Relaxed structures: In2O3

In In2O3, a fraction x of the In atoms was replaced by Y. Every composition used one cell of 20 atoms with 8 of these sites, and the atoms and the lattice relaxed.

In2O3 (Pbcn), relaxed in r2SCAN+D3(BJ):
{"group": "Pbcn", "cell": {"a": 7.951, "b": 5.503, "c": 5.597}, "sites": [["In", "8d", 0.1148, 0.2475, 0.529], ["O", "4c", 0, 0.043, 0.25], ["O", "8d", 0.1507, 0.3903, 0.8954]]}

YIn3O6 (Pc), relaxed in r2SCAN:
{"group": "Pc", "cell": {"a": 5.559, "b": 5.7, "c": 9.768, "beta": 124.59}, "sites": [["In", "2a", 0.3588, 0.2331, 0.1104], ["In", "2a", 0.6395, 0.2868, 0.8849], ["In", "2a", 0.8634, 0.2753, 0.6121], ["O", "2a", 0.043, 0.4909, 0.5023], ["O", "2a", 0.2425, 0.1669, 0.8511], ["O", "2a", 0.4668, 0.3467, 0.348], ["O", "2a", 0.5567, 0.129, 0.6584], ["O", "2a", 0.7465, 0.373, 0.1444], ["O", "2a", 0.9646, 0.0168, 0.014], ["Y", "2a", 0.1183, 0.2082, 0.3744]]}

YIn3O6 (Pc), relaxed in PBEsol:
{"group": "Pc", "cell": {"a": 5.557, "b": 5.69, "c": 9.76, "beta": 124.63}, "sites": [["In", "2a", 0.3596, 0.2326, 0.1113], ["In", "2a", 0.6393, 0.2856, 0.8849], ["In", "2a", 0.8642, 0.2758, 0.6128], ["O", "2a", 0.0421, 0.4918, 0.5016], ["O", "2a", 0.2425, 0.1644, 0.8513], ["O", "2a", 0.4659, 0.348, 0.3485], ["O", "2a", 0.5532, 0.1319, 0.6568], ["O", "2a", 0.7485, 0.3703, 0.1448], ["O", "2a", 0.9646, 0.0145, 0.0122], ["Y", "2a", 0.1201, 0.2092, 0.3756]]}

YIn3O6 (Pc), relaxed in r2SCAN+D3(BJ):
{"group": "Pc", "cell": {"a": 5.543, "b": 5.688, "c": 9.737, "beta": 124.6}, "sites": [["In", "2a", 0.3588, 0.2332, 0.1104], ["In", "2a", 0.6394, 0.2873, 0.8845], ["In", "2a", 0.8635, 0.2752, 0.6121], ["O", "2a", 0.0434, 0.4903, 0.5023], ["O", "2a", 0.2427, 0.1673, 0.8512], ["O", "2a", 0.4668, 0.3465, 0.3482], ["O", "2a", 0.557, 0.1281, 0.6585], ["O", "2a", 0.7463, 0.3737, 0.1444], ["O", "2a", 0.9646, 0.0173, 0.0144], ["Y", "2a", 0.1175, 0.2073, 0.3739]]}

Y5In3O12 (P1), relaxed in PBEsol:
20
Lattice="8.1334 -0.0053 0.0827 -0.0037 5.6145 0.0057 0.058 0.0058 5.7801" pbc="T T T"
In 0.899 4.231 0.116
Y 3.019 1.48 0.3
O 6.901 3.461 0.577
O 5.281 0.573 0.728
O 0.117 0.262 1.345
O 4.145 3.08 1.597
O 1.26 3.322 2.099
O 2.866 0.633 2.462
Y 7.203 4.212 2.745
Y 5 1.396 2.839
In 0.938 1.384 3.004
Y 3.053 4.152 3.206
O 6.998 2.133 3.472
O 5.335 4.99 3.68
O 0.166 5.351 4.235
O 4.172 2.579 4.503
O 1.288 2.301 4.997
O 2.886 5.011 5.347
Y 7.223 1.382 5.62
In 4.996 4.223 5.733

Y5In3O12 (P1), relaxed in r2SCAN+D3(BJ):
20
Lattice="8.1272 -0.006 0.0876 -0.0041 5.607 0.0059 0.0613 0.0059 5.7964" pbc="T T T"
In 0.889 4.226 0.108
Y 2.992 1.487 0.323
O 6.898 3.464 0.562
O 5.289 0.555 0.763
O 0.144 0.274 1.323
O 4.154 3.092 1.626
O 1.267 3.291 2.061
O 2.855 0.627 2.488
Y 7.185 4.211 2.74
Y 4.987 1.389 2.863
In 0.929 1.382 3.004
Y 3.023 4.134 3.238
O 6.999 2.127 3.468
O 5.346 4.989 3.731
O 0.193 5.331 4.221
O 4.185 2.569 4.551
O 1.302 2.326 4.966
O 2.885 5.004 5.384
Y 7.207 1.377 5.628
In 4.985 4.219 5.763

Y3InO6 (Pc), relaxed in PBEsol:
{"group": "Pc", "cell": {"a": 5.66, "b": 5.8, "c": 9.943, "beta": 124.57}, "sites": [["In", "2a", 0.8616, 0.2714, 0.6102], ["O", "2a", 0.0501, 0.4866, 0.5091], ["O", "2a", 0.2329, 0.1612, 0.8469], ["O", "2a", 0.4663, 0.3417, 0.3538], ["O", "2a", 0.5501, 0.1341, 0.6487], ["O", "2a", 0.7576, 0.3742, 0.1515], ["O", "2a", 0.9586, 0.0097, 0.0057], ["Y", "2a", 0.1256, 0.216, 0.3805], ["Y", "2a", 0.3619, 0.2272, 0.1136], ["Y", "2a", 0.6353, 0.2898, 0.8799]]}

Y3InO6 (Pc), relaxed in r2SCAN+D3(BJ):
{"group": "Pc", "cell": {"a": 5.665, "b": 5.817, "c": 9.951, "beta": 124.59}, "sites": [["In", "2a", 0.8608, 0.2707, 0.6094], ["O", "2a", 0.0522, 0.483, 0.5107], ["O", "2a", 0.2315, 0.1634, 0.8459], ["O", "2a", 0.4673, 0.3397, 0.3546], ["O", "2a", 0.5533, 0.1309, 0.6492], ["O", "2a", 0.7575, 0.3787, 0.1523], ["O", "2a", 0.9576, 0.0115, 0.007], ["Y", "2a", 0.124, 0.2137, 0.3795], ["Y", "2a", 0.3614, 0.2285, 0.113], ["Y", "2a", 0.6345, 0.2912, 0.8785]]}

Y2O3 (Pbcn), relaxed in r2SCAN+D3(BJ):
{"group": "Pbcn", "cell": {"a": 8.297, "b": 5.748, "c": 5.862}, "sites": [["O", "4c", 0, 0.0424, 0.25], ["O", "8d", 0.149, 0.3912, 0.8965], ["Y", "8d", 0.115, 0.2473, 0.5282]]}
